Rb2PbSnIBr5 (Pmmm)

Rb2PbSnIBr5 was derived from Cs2PbSnBr6 (P4/mmm; itself made from CsPbBr3 by substitution) by replacing 16.7% of the Br by I in an ordered pattern, then replacing Cs by Rb.

How was it computed?
The geometry is from PBEsol (GPAW, 550 eV cutoff) under symmetry constraints. Single-point runs followed with the hybrid HSE06@PBE (GPAW). Values from the machine-learned potential MACE-MPA-0 follow a separate relaxation.

Computing times, on virtual CPUs of a shared server
Method | k-points | One run
PBEsol (GPAW) | 5×5×3 | 3.7 min on 2 CPUs
HSE06@PBE (GPAW) | 3×3×1 | 67 s on 4 CPUs
MACE-MPA-0 | n/a | under 1 s on 1 CPU
One run is the wall time to compute the 10-atom cell from scratch, at fixed geometry with those k-points, plus any analysis of its bands, orbitals and charges, which differs between methods.

A machine-learned potential finds that this structure, once disturbed, distorts and gains at least 50 meV per atom. Spin-orbit coupling is left out of the properties listed below, though the crystal holds I and Pb. The formation energy's elemental references include the Br2 molecule and the I2 molecule.

Where are the atoms?
The crystal is orthorhombic (Pmmm). Its primitive cell in POSCAR format:
Rb2PbSnIBr5
1.0
5.7839 0 0
0 6.0393 0
0 0 11.5847
I Br Sn Rb Pb
1 5 1 2 1
Direct
0.5 0 0.5
0.5 0.5 0.7544
0 0.5 0.5
0.5 0 0
0.5 0.5 0.2456
0 0.5 0
0.5 0.5 0
0 0 0.7639
0 0 0.2361
0.5 0.5 0.5

What does the calculation predict?
Property | PBEsol | HSE06@PBE | MACE-MPA-0
Band gap (eV) | 0.57 | 1.06 | n/a
Formation energy (eV/atom) | −1.276 | n/a | −1.303
Volume per atom (Å³) | 40.47 | n/a | 43.48
Harmonic-mean electron mass (m_e) | 0.133 | n/a | n/a

In PBEsol the gap is direct; the valence edge is mainly Br p and Sn s; the conduction edge is mainly Sn p.

What is known of its stability?
At 0 K, MACE-MPA-0 finds it unstable, with imaginary vibration at the zone centre (down to 70i cm⁻¹).